Relaxed structures: W2MoGeSi5

A uniaxial stress strained W2MoGeSi5 along [001]. Positive strain is tensile. Indices refer to the conventional cell of the ordered crystal (Cm). The atoms and the rest of the lattice relaxed, so that the only stress is the imposed one.

W2MoGeSi5 (Cm), relaxed in PBE (VASP):
{"group": "Cm", "cell": {"a": 8.575, "b": 3.244, "c": 9.743, "beta": 112.26}, "sites": [["Ge", "2a", 0.3336, 0, 0.7783], ["Mo", "2a", 0.0029, 0, 0.0043], ["Si", "2a", 0.1629, 0.5, 0.5504], ["Si", "2a", 0.1641, 0.5, 0.8924], ["Si", "2a", 0.166, 0.5, 0.2216], ["Si", "2a", 0.3349, 0, 0.4439], ["Si", "2a", 0.3357, 0, 0.113], ["W", "2a", 0.4999, 0.5, 0.6635], ["W", "2a", 0.5, 0.5, 0.3326]]}

W2MoGeSi5 (Cm), -3% uniaxial strain along [001], relaxed in PBE (VASP):
{"group": "Cm", "cell": {"a": 8.573, "b": 3.271, "c": 9.451, "beta": 111.57}, "sites": [["Ge", "2a", 0.3332, 0, 0.7784], ["Mo", "2a", 0.0033, 0, 0.0039], ["Si", "2a", 0.163, 0.5, 0.5506], ["Si", "2a", 0.1641, 0.5, 0.8924], ["Si", "2a", 0.1663, 0.5, 0.2215], ["Si", "2a", 0.3346, 0, 0.4439], ["Si", "2a", 0.3356, 0, 0.1126], ["W", "2a", 0, 0, 0.6641], ["W", "2a", 0.4999, 0.5, 0.3326]]}

W2MoGeSi5 (Cm), -1.5% uniaxial strain along [001], relaxed in PBE (VASP):
{"group": "Cm", "cell": {"a": 8.574, "b": 3.257, "c": 9.597, "beta": 111.92}, "sites": [["Ge", "2a", 0.3334, 0, 0.7783], ["Mo", "2a", 0.0031, 0, 0.0041], ["Si", "2a", 0.163, 0.5, 0.5505], ["Si", "2a", 0.1641, 0.5, 0.8924], ["Si", "2a", 0.1662, 0.5, 0.2216], ["Si", "2a", 0.3347, 0, 0.4439], ["Si", "2a", 0.3356, 0, 0.1128], ["W", "2a", 0.4999, 0.5, 0.3326], ["W", "2a", 0.5, 0.5, 0.6638]]}

W2MoGeSi5 (Cm), +1.5% uniaxial strain along [001], relaxed in PBE (VASP):
{"group": "Cm", "cell": {"a": 8.578, "b": 3.232, "c": 9.889, "beta": 112.6}, "sites": [["Ge", "2a", 0.3339, 0, 0.7783], ["Mo", "2a", 0.0027, 0, 0.0046], ["Si", "2a", 0.1628, 0.5, 0.5501], ["Si", "2a", 0.164, 0.5, 0.8925], ["Si", "2a", 0.1658, 0.5, 0.2216], ["Si", "2a", 0.3351, 0, 0.4439], ["Si", "2a", 0.3358, 0, 0.1132], ["W", "2a", 0, 0, 0.3325], ["W", "2a", 0.4999, 0.5, 0.6632]]}

W2MoGeSi5 (Cm), +3% uniaxial strain along [001], relaxed in PBE (VASP):
{"group": "Cm", "cell": {"a": 8.583, "b": 3.22, "c": 10.035, "beta": 112.94}, "sites": [["Ge", "2a", 0.3342, 0, 0.7784], ["Mo", "2a", 0.0025, 0, 0.0048], ["Si", "2a", 0.1628, 0.5, 0.5499], ["Si", "2a", 0.1639, 0.5, 0.8926], ["Si", "2a", 0.1656, 0.5, 0.2217], ["Si", "2a", 0.3352, 0, 0.4439], ["Si", "2a", 0.3359, 0, 0.1134], ["W", "2a", 0, 0, 0.3325], ["W", "2a", 0.4998, 0.5, 0.6628]]}

W2MoGeSi5 (Cm), +3% uniaxial strain along [001], other dimensions held, relaxed in PBE (VASP):
{"group": "Cm", "cell": {"a": 8.613, "b": 3.244, "c": 10.035, "beta": 112.86}, "sites": [["Ge", "2a", 0.3343, 0, 0.7783], ["Mo", "2a", 0.0026, 0, 0.0048], ["Si", "2a", 0.1625, 0.5, 0.5498], ["Si", "2a", 0.1638, 0.5, 0.8925], ["Si", "2a", 0.1654, 0.5, 0.2216], ["Si", "2a", 0.3354, 0, 0.444], ["Si", "2a", 0.3361, 0, 0.1135], ["W", "2a", 0, 0, 0.3325], ["W", "2a", 0.4998, 0.5, 0.6629]]}
